Relaxed structures: LiRuBi2O6

In LiRuBi2O6, every Bi atom was replaced by P, As or Sb. Each began in the structure of LiRuBi2O6, and the atoms and the lattice relaxed within its symmetry.

LiRuBi2O6 (R3), spin-polarized, not the ground state, relaxed in rVV10 (VASP):
{"group": "R3", "cell": {"a": 5.666, "c": 13.977}, "sites": [["Bi", "3a", 0, 0, 0.2331], ["Bi", "3a", 0, 0, 0.7357], ["Li", "3a", 0, 0, 0.0008], ["O", "9b", 0.0308, 0.6036, 0.2746], ["O", "9b", 0.0877, 0.335, 0.1115], ["Ru", "3a", 0, 0, 0.5163]]}

LiRuBi2O6 (R3), spin-polarized, not the ground state, relaxed in HISS (our DFT code):
{"group": "R3", "cell": {"a": 5.575, "c": 13.983}, "sites": [["Bi", "3a", 0, 0, 0.2257], ["Bi", "3a", 0, 0, 0.7281], ["Li", "3a", 0, 0, 0.9954], ["O", "9b", 0.0372, 0.5976, 0.2759], ["O", "9b", 0.0989, 0.3364, 0.1164], ["Ru", "3a", 0, 0, 0.5183]]}

LiRuBi2O6 (R3), spin-polarized, not the ground state, relaxed in HSE06 (our DFT code):
{"group": "R3", "cell": {"a": 5.594, "c": 14.088}, "sites": [["Bi", "3a", 0, 0, 0.2716], ["Bi", "3a", 0, 0, 0.7737], ["Li", "3a", 0, 0, 0.0051], ["O", "9b", 0.004, 0.4286, 0.2171], ["O", "9b", 0.1016, 0.7321, 0.0575], ["Ru", "3a", 0, 0, 0.4815]]}

LiRuBi2O6 (R3), spin-polarized, not the ground state, relaxed in LDA (SIESTA) (doubtful):
{"group": "R3", "cell": {"a": 5.543, "c": 13.288}, "sites": [["Bi", "3a", 0, 0, 0.2544], ["Bi", "3a", 0, 0, 0.7608], ["Li", "3a", 0, 0, 0.9941], ["O", "9b", 0.0007, 0.4216, 0.2257], ["O", "9b", 0.0966, 0.7358, 0.0616], ["Ru", "3a", 0, 0, 0.4845]]}

LiRuP2O6 (R3), spin-polarized, relaxed in r2SCAN (our DFT code):
{"group": "R3", "cell": {"a": 5.279, "c": 20.197}, "sites": [["Li", "3a", 0, 0, 0.0624], ["O", "9b", 0.0616, 0.3757, 0.5068], ["O", "9b", 0.0951, 0.7099, 0.0482], ["P", "3a", 0, 0, 0.3364], ["P", "3a", 0, 0, 0.8383], ["Ru", "3a", 0, 0, 0.4534]]}

LiRuP2O6 (R3), spin-polarized, relaxed in HSE06 (our DFT code) (doubtful: it relaxed to a cell whose proportions differ from the given one's by over 8%):
{"group": "R3", "cell": {"a": 5.35, "c": 24.441}, "sites": [["Li", "3a", 0, 0, 0.9386], ["O", "9b", 0.0394, 0.294, 0.1705], ["O", "9b", 0.0532, 0.6092, 0.2755], ["P", "3a", 0, 0, 0.172], ["P", "3a", 0, 0, 0.6462], ["Ru", "3a", 0, 0, 0.5494]]}

LiRuSb2O6 (R3), relaxed in rVV10 (VASP):
{"group": "R3", "cell": {"a": 5.462, "c": 14.622}, "sites": [["Li", "3a", 0, 0, 0.9889], ["O", "9b", 0.001, 0.7016, 0.61], ["O", "9b", 0.0115, 0.382, 0.7873], ["Ru", "3a", 0, 0, 0.5229], ["Sb", "3a", 0, 0, 0.213], ["Sb", "3a", 0, 0, 0.7275]]}

LiRuSb2O6 (R3), relaxed in LDA (SIESTA) (doubtful: it relaxed to a cell whose proportions differ from the given one's by over 8%):
{"group": "R3", "cell": {"a": 5.458, "c": 13.551}, "sites": [["Li", "3a", 0, 0, 0.9994], ["O", "9b", 0.0089, 0.4039, 0.7806], ["O", "9b", 0.0346, 0.7388, 0.6097], ["Ru", "3a", 0, 0, 0.5179], ["Sb", "3a", 0, 0, 0.222], ["Sb", "3a", 0, 0, 0.7339]]}

LiRuSb2O6 (R3), held on the lattice of LiRuBi2O6, relaxed in PBEsol (our DFT code):
{"group": "R3", "cell": {"a": 5.572, "c": 13.774}, "sites": [["Li", "3a", 0, 0, 0.0096], ["O", "9b", 0.0589, 0.341, 0.5479], ["O", "9b", 0.0641, 0.6834, 0.0547], ["Ru", "3a", 0, 0, 0.4793], ["Sb", "3a", 0, 0, 0.2727], ["Sb", "3a", 0, 0, 0.7862]]}

LiRuSb2O6 (R3), held on the lattice of LiRuBi2O6, relaxed in HSE06 (our DFT code):
{"group": "R3", "cell": {"a": 5.594, "c": 14.087}, "sites": [["Li", "3a", 0, 0, 0.9643], ["O", "9b", 0.0015, 0.6352, 0.9431], ["O", "9b", 0.0094, 0.3198, 0.1286], ["Ru", "3a", 0, 0, 0.5297], ["Sb", "3a", 0, 0, 0.2095], ["Sb", "3a", 0, 0, 0.7257]]}
